Relaxed structures: Pd5Au2Cu

One point defect at a time was put into Pd5Au2Cu: Cu vacancy; Pd-on-Cu antisite. The perfect cell has 32 atoms. Its lattice was held, and the atoms relaxed.

A neutral Cu vacancy in Pd5Au2Cu (Pbam), 32-atom cell, relaxed in r2SCAN:
{"group": "C2/m", "cell": {"a": 11.157, "b": 7.804, "c": 11.145, "beta": 90.0}, "sites": [["Au", "8j", 0.113, 0.2452, 0.382], ["Au", "8j", 0.1344, 0.2505, 0.8796], ["Cu", "2d", 0, 0.5, 0.5], ["Cu", "4i", 0.2498, 0, 0.9999], ["Pd", "2a", 0, 0, 0], ["Pd", "2b", 0, 0.5, 0], ["Pd", "4i", 0.0094, 0.5, 0.7459], ["Pd", "4i", 0.0109, 0, 0.7474], ["Pd", "4i", 0.2394, 0, 0.2486], ["Pd", "4i", 0.2399, 0.5, 0.2482], ["Pd", "4i", 0.2482, 0.5, 0.499], ["Pd", "8j", 0.1183, 0.2498, 0.1266], ["Pd", "8j", 0.1333, 0.2494, 0.6261]]}

A neutral Cu vacancy in Pd5Au2Cu (Pbam), 32-atom cell, relaxed in PBEsol:
{"group": "C2/m", "cell": {"a": 11.049, "b": 7.755, "c": 11.045, "beta": 90.0}, "sites": [["Au", "8j", 0.1136, 0.2451, 0.382], ["Au", "8j", 0.1337, 0.2505, 0.8795], ["Cu", "2d", 0, 0.5, 0.5], ["Cu", "4i", 0.2498, 0, 0.9999], ["Pd", "2a", 0, 0, 0], ["Pd", "2b", 0, 0.5, 0], ["Pd", "4i", 0.0085, 0.5, 0.7462], ["Pd", "4i", 0.0101, 0, 0.7476], ["Pd", "4i", 0.2403, 0, 0.2489], ["Pd", "4i", 0.2406, 0.5, 0.2486], ["Pd", "4i", 0.2483, 0.5, 0.4989], ["Pd", "8j", 0.1187, 0.2499, 0.127], ["Pd", "8j", 0.1329, 0.2494, 0.6265]]}

A neutral Pd-on-Cu antisite in Pd5Au2Cu (Pbam), 32-atom cell, relaxed in r2SCAN:
{"group": "C2/m", "cell": {"a": 11.157, "b": 7.804, "c": 11.145, "beta": 90.0}, "sites": [["Au", "8j", 0.1195, 0.2544, 0.3766], ["Au", "8j", 0.132, 0.2504, 0.8793], ["Cu", "2d", 0, 0.5, 0.5], ["Cu", "4i", 0.2498, 0, 0.0002], ["Pd", "2a", 0, 0, 0], ["Pd", "2b", 0, 0.5, 0], ["Pd", "2c", 0, 0, 0.5], ["Pd", "4i", 0.0062, 0, 0.7497], ["Pd", "4i", 0.0075, 0.5, 0.7488], ["Pd", "4i", 0.2427, 0, 0.2466], ["Pd", "4i", 0.2441, 0.5, 0.2461], ["Pd", "4i", 0.2494, 0.5, 0.5007], ["Pd", "8j", 0.121, 0.2506, 0.1243], ["Pd", "8j", 0.1296, 0.2521, 0.6258]]}

A neutral Pd-on-Cu antisite in Pd5Au2Cu (Pbam), 32-atom cell, relaxed in PBEsol:
{"group": "C2/m", "cell": {"a": 11.049, "b": 7.755, "c": 11.045, "beta": 90.0}, "sites": [["Au", "8j", 0.1202, 0.2541, 0.3766], ["Au", "8j", 0.1313, 0.2503, 0.8791], ["Cu", "2d", 0, 0.5, 0.5], ["Cu", "4i", 0.2499, 0, 0.0002], ["Pd", "2a", 0, 0, 0], ["Pd", "2b", 0, 0.5, 0], ["Pd", "2c", 0, 0, 0.5], ["Pd", "4i", 0.0053, 0, 0.7498], ["Pd", "4i", 0.0065, 0.5, 0.7492], ["Pd", "4i", 0.2438, 0, 0.2471], ["Pd", "4i", 0.2449, 0.5, 0.2466], ["Pd", "4i", 0.2496, 0.5, 0.5008], ["Pd", "8j", 0.1214, 0.2505, 0.1247], ["Pd", "8j", 0.1289, 0.2519, 0.6259]]}
